Relaxed structures: In2ZrCl6

In In2ZrCl6, a fraction x of the In atoms was replaced by Au. Every composition used one cell of 9 atoms with 2 of these sites, and the atoms and the lattice relaxed.

In2ZrCl6 (P-3m1), relaxed in r2SCAN (our DFT code):
{"group": "P-3m1", "cell": {"a": 7.144, "c": 5.91}, "sites": [["Cl", "6i", 0.1657, 0.3313, 0.7655], ["In", "2d", "1/3", "2/3", 0.1695], ["Zr", "1a", 0, 0, 0]]}

In2ZrCl6 (P-3m1), relaxed in PBEsol (our DFT code):
{"group": "P-3m1", "cell": {"a": 7.017, "c": 5.845}, "sites": [["Cl", "6i", 0.1671, 0.3341, 0.7632], ["In", "2d", "1/3", "2/3", 0.1668], ["Zr", "1a", 0, 0, 0]]}

In2ZrCl6 (P-3m1), relaxed in SCAN (VASP):
{"group": "P-3m1", "cell": {"a": 7.112, "c": 5.81}, "sites": [["Cl", "6i", 0.166, 0.3321, 0.7616], ["In", "2d", "1/3", "2/3", 0.1722], ["Zr", "1a", 0, 0, 0]]}

In2ZrCl6 (P-3m1), relaxed in TM (VASP):
{"group": "P-3m1", "cell": {"a": 6.958, "c": 5.671}, "sites": [["Cl", "6i", 0.1693, 0.3387, 0.756], ["In", "2d", "1/3", "2/3", 0.2238], ["Zr", "1a", 0, 0, 0]]}

InAuZrCl6 (P3m1), unstable to distortion according to a learned potential, relaxed in PBEsol (our DFT code):
{"group": "P3m1", "cell": {"a": 7.37, "c": 6.307}, "sites": [["Au", "1c", "2/3", "1/3", 0.1513], ["Cl", "3d", 0.1632, 0.3264, 0.7447], ["Cl", "3d", 0.2949, 0.1474, 0.2038], ["In", "1b", "1/3", "2/3", 0.0668], ["Zr", "1a", 0, 0, 0.9364]]}

InAuZrCl6 (P3m1), unstable to distortion according to a learned potential, relaxed in SCAN (VASP):
{"group": "P3m1", "cell": {"a": 7.409, "c": 6.053}, "sites": [["Au", "1c", "2/3", "1/3", 0.1518], ["Cl", "3d", 0.1637, 0.3274, 0.7341], ["Cl", "3d", 0.2959, 0.1479, 0.2109], ["In", "1b", "1/3", "2/3", 0.0813], ["Zr", "1a", 0, 0, 0.9318]]}

InAuZrCl6 (P3m1), unstable to distortion according to a learned potential, relaxed in TM (VASP):
{"group": "P3m1", "cell": {"a": 7.34, "c": 5.864}, "sites": [["Au", "1c", "2/3", "1/3", 0.1348], ["Cl", "3d", 0.168, 0.3361, 0.7278], ["Cl", "3d", 0.2934, 0.1467, 0.2147], ["In", "1b", "1/3", "2/3", 0.1182], ["Zr", "1a", 0, 0, 0.9196]]}

Au2ZrCl6 (P-3m1), unstable to distortion according to a learned potential, relaxed in PBEsol (our DFT code):
{"group": "P-3m1", "cell": {"a": 7.524, "c": 6.612}, "sites": [["Au", "2d", "1/3", "2/3", 0.8191], ["Cl", "6i", 0.1503, 0.3007, 0.774], ["Zr", "1a", 0, 0, 0]]}

Au2ZrCl6 (P-3m1), unstable to distortion according to a learned potential, relaxed in SCAN (VASP):
{"group": "P-3m1", "cell": {"a": 7.559, "c": 6.227}, "sites": [["Au", "2d", "1/3", "2/3", 0.8136], ["Cl", "6i", 0.1505, 0.301, 0.7598], ["Zr", "1a", 0, 0, 0]]}
